Relaxed structures: Ni3Al

In Ni3Al, every Al atom was replaced by Zn or Ga. Each began in the structure of Ni3Al, and the atoms and the lattice relaxed within its symmetry.

Ni3Zn (Pm-3m), spin-polarized, relaxed in r2SCAN (our DFT code):
{"group": "Pm-3m", "cell": {"a": 3.532}, "sites": [["Ni", "3c", 0, 0.5, 0.5], ["Zn", "1a", 0, 0, 0]]}

Ni3Zn (Pm-3m), spin-polarized, relaxed in OFR2 (VASP):
{"group": "Pm-3m", "cell": {"a": 3.521}, "sites": [["Ni", "3c", 0, 0.5, 0.5], ["Zn", "1a", 0, 0, 0]]}

Ni3Zn (Pm-3m), spin-polarized, relaxed in HSE06 (our DFT code):
{"group": "Pm-3m", "cell": {"a": 3.563}, "sites": [["Ni", "3c", 0, 0.5, 0.5], ["Zn", "1a", 0, 0, 0]]}

Ni3Ga (Pm-3m), spin-polarized, relaxed in OFR2 (VASP):
{"group": "Pm-3m", "cell": {"a": 3.525}, "sites": [["Ga", "1a", 0, 0, 0], ["Ni", "3c", 0, 0.5, 0.5]]}

Ni3Ga (Pm-3m), spin-polarized, relaxed in HSE06 (our DFT code):
{"group": "Pm-3m", "cell": {"a": 3.561}, "sites": [["Ga", "1a", 0, 0, 0], ["Ni", "3c", 0, 0.5, 0.5]]}

Ni3Zn (Pm-3m), held on the lattice of Ni3Al, spin-polarized, relaxed in r2SCAN (our DFT code):
{"group": "Pm-3m", "cell": {"a": 3.526}, "sites": [["Ni", "3c", 0, 0.5, 0.5], ["Zn", "1a", 0, 0, 0]]}

Ni3Zn (Pm-3m), held on the lattice of Ni3Al, spin-polarized, relaxed in PBEsol (our DFT code):
{"group": "Pm-3m", "cell": {"a": 3.519}, "sites": [["Ni", "3c", 0, 0.5, 0.5], ["Zn", "1a", 0, 0, 0]]}

Ni3Zn (Pm-3m), held on the lattice of Ni3Al, spin-polarized, relaxed in OFR2 (VASP):
{"group": "Pm-3m", "cell": {"a": 3.517}, "sites": [["Ni", "3c", 0, 0.5, 0.5], ["Zn", "1a", 0, 0, 0]]}

Ni3Zn (Pm-3m), held on the lattice of Ni3Al, spin-polarized, relaxed in HSE06 (our DFT code):
{"group": "Pm-3m", "cell": {"a": 3.542}, "sites": [["Ni", "3c", 0, 0.5, 0.5], ["Zn", "1a", 0, 0, 0]]}
